Relaxed structures: PbO

Sheets with different numbers of (010) layers were taken from layered PbO, stacked as in the bulk. Each sheet stands free in vacuum, and its atoms and in-plane lattice relaxed.

A sheet of PbO (Pmn21), 2 layers, relaxed in rev-vdW-DF2 (VASP):
8
Lattice="3.5576 0 0 0 3.5225 0 0 0 21.8365" pbc="T T F"
Pb 0.335 1.761 6.471
O 2.333 0 7.022
O 0.552 1.761 8.706
Pb 2.116 0 9.258
Pb 0.337 1.761 12.578
O 2.331 0 13.131
O 0.554 1.761 14.815
Pb 2.114 0 15.365

A sheet of PbO (Pmn21), 3 layers, relaxed in rev-vdW-DF2 (VASP):
12
Lattice="3.5592 0 0 0 3.5234 0 0 0 27.8926" pbc="T T F"
Pb 0.345 1.762 6.45
O 2.345 0 7
O 0.564 1.762 8.684
Pb 2.126 0 9.237
Pb 0.319 1.762 12.553
O 2.31 0 13.099
O 0.531 1.762 14.793
Pb 2.098 0 15.339
Pb 0.346 1.762 18.656
O 2.343 0 19.208
O 0.565 1.762 20.893
Pb 2.124 0 21.443
